Relaxed structures: InAs

Films of InAs with (10-10) faces were cut to different thicknesses. Each has the bulk's composition, and bare surfaces. The in-plane lattice was held at the bulk's, and all atoms relaxed.

The (10-10) surface of InAs (P63mc), 7.6 Å film, relaxed in PBE (VASP):
8
Lattice="4.3681 0 0 0 7.1756 0 0 0 18.044" pbc="T T F"
As 2.184 4.45 6.176
In 2.184 6.871 7.112
In 0 3.803 7.604
As 0 1.036 7.819
As 0 4.624 10.225
In 0 0.215 10.44
In 2.184 3.283 10.932
As 2.184 0.862 11.868
